Computed properties of Au8S (F-43m)

Au8S was derived from Ag8S (Imm2) by replacing Ag by Au, then relaxing it anew from a structure of space group F-43m.

Method
The geometry is from PBEsol (GPAW, 550 eV cutoff) under symmetry constraints. Values from the machine-learned potential PET-OMAD-S follow a separate relaxation.

Computing times, on virtual CPUs of a shared Intel Xeon server
Method | k-points | One run
PBEsol (GPAW) | 5×5×5 | 58 s on 2 CPUs
r2SCAN+D3(BJ) (VASP) | 5×5×5 | not given
PET-OMAD-S | n/a | under 1 s on 1 CPU
One run is the wall time to compute the 9-atom cell from scratch, at fixed geometry with those k-points, plus any analysis of its bands, orbitals and charges, which differs between methods.

A machine-learned potential finds that this structure, once disturbed, distorts and gains at least 114 meV per atom. The formation energy's elemental references include the S8 molecule. The density of states is a broadened average over interpolated bands, and can be 20% or more from the value at the Fermi level itself.

Structure
The crystal is cubic (F-43m). Its primitive cell in POSCAR format:
Au8S
1.0
0 4.4372 4.4372
4.4372 0 4.4372
4.4372 4.4372 0
S Au
1 8
Direct
0.5 0.5 0.5
0.1277 0.1277 0.1277
0.644 0.644 0.644
0.644 0.0681 0.644
0.1277 0.1277 0.6169
0.6169 0.1277 0.1277
0.0681 0.644 0.644
0.644 0.644 0.0681
0.1277 0.6169 0.1277

Properties
Method | Formation energy (eV/atom) | Volume per atom (Å³) | Density of states at E_F (states/eV per atom)
PBEsol | 0.336 | 19.41 | 0.16
PET-OMAD-S | 0.313 | 18.93 | n/a

It has no band gap in PBEsol, and the states at the Fermi level are mainly Au d and Au s.

Stability
At 0 K, PET-OMAD-S finds it unstable, with imaginary vibration at the zone centre (down to 41i cm⁻¹). In PBEsol another structure, of space group Immm, lies 67 meV/atom lower.